Trigonal V3AlO6 from first principles

V3AlO6 was modelled from V3GaO6 (R3; itself made from V2O3 by substitution) by replacing Ga by Al.

VASP relaxed the cell in PBE, with PBE PAW potentials (O, Al, V_sv), a 520 eV cutoff, Gaussian smearing of 0.1 eV. A copy was also relaxed with the machine-learned potential MACE-MPA-0.

Computing times, on virtual CPUs of a shared server
Method | k-points | One run
PBE (VASP) | 6×6×6 | 3.2 min on 16 CPUs
MACE-MPA-0 | n/a | under 1 s on 1 CPU
One run is the wall time to compute the 10-atom cell from scratch, at fixed geometry with those k-points, plus any analysis of its bands, orbitals and charges, which differs between methods.

The spins were started parallel, and another order may lie lower.

Trigonal, R3 (No. 146, hexagonal axes), with a = 5.888 Å, c = 19.951 Å
O 9b (0.0014, 0.5130, 0.2565), 9b (0.1067, 0.3361, 0.0808)
V 3a (0, 0, 0.4279), 3a (0, 0, 0.0639), 3a (0, 0, 0.9356)
Al 3a (0, 0, 0.5605)

Al has 3 O at 1.79 Å; V has 3 O at 1.73 to 1.78 Å.

Property | Method and value
Band gap (eV) | PBE gives 0.07
Formation energy (eV/atom) | PBE gives −2.119
Spin moment per atom (μB) | PBE gives 0.20
Volume per atom (Å³) | PBE gives 19.97, MACE-MPA-0 gives 22.82

The PBE gap is so narrow that the bands may be crossed or inverted.

At 0 K, MACE-MPA-0 finds it unstable, with imaginary vibration at the zone centre (down to 56i cm⁻¹).